Relaxed structures: Sr3PbO

In Sr3PbO, one O atom in 7 was replaced by F or Cl. All runs used one cell of 35 atoms, in which the atoms and the lattice relaxed.

Sr3PbO (Pm-3m), relaxed in PBE (Quantum ESPRESSO):
{"group": "Pm-3m", "cell": {"a": 5.203}, "sites": [["O", "1b", 0.5, 0.5, 0.5], ["Pb", "1a", 0, 0, 0], ["Sr", "3c", 0, 0.5, 0.5]]}

F substituting for O in Sr3PbO (Pm-3m), 1 in 7, relaxed in PBE (Quantum ESPRESSO):
{"group": "R-3", "cell": {"a": 19.549, "c": 9.047}, "sites": [["F", "3b", 0, 0, 0.5], ["O", "18f", 0.0471, 0.2377, 0.1674], ["Pb", "3a", 0, 0, 0], ["Pb", "18f", 0.0473, 0.2367, 0.6658], ["Sr", "9e", 0, 0.5, 0], ["Sr", "18f", 0.0227, 0.6191, 0.3326], ["Sr", "18f", 0.0243, 0.1238, 0.3262], ["Sr", "18f", 0.0724, 0.8568, 0.9993]]}

Cl substituting for O in Sr3PbO (Pm-3m), 1 in 7, relaxed in PBE (Quantum ESPRESSO):
{"group": "R-3", "cell": {"a": 19.738, "c": 9.134}, "sites": [["Cl", "3b", 0, 0, 0.5], ["O", "18f", 0.048, 0.2404, 0.1637], ["Pb", "3a", 0, 0, 0], ["Pb", "18f", 0.0472, 0.2367, 0.666], ["Sr", "9e", 0, 0.5, 0], ["Sr", "18f", 0.0215, 0.6195, 0.3323], ["Sr", "18f", 0.0249, 0.1289, 0.3175], ["Sr", "18f", 0.0737, 0.8558, 0.9988]]}
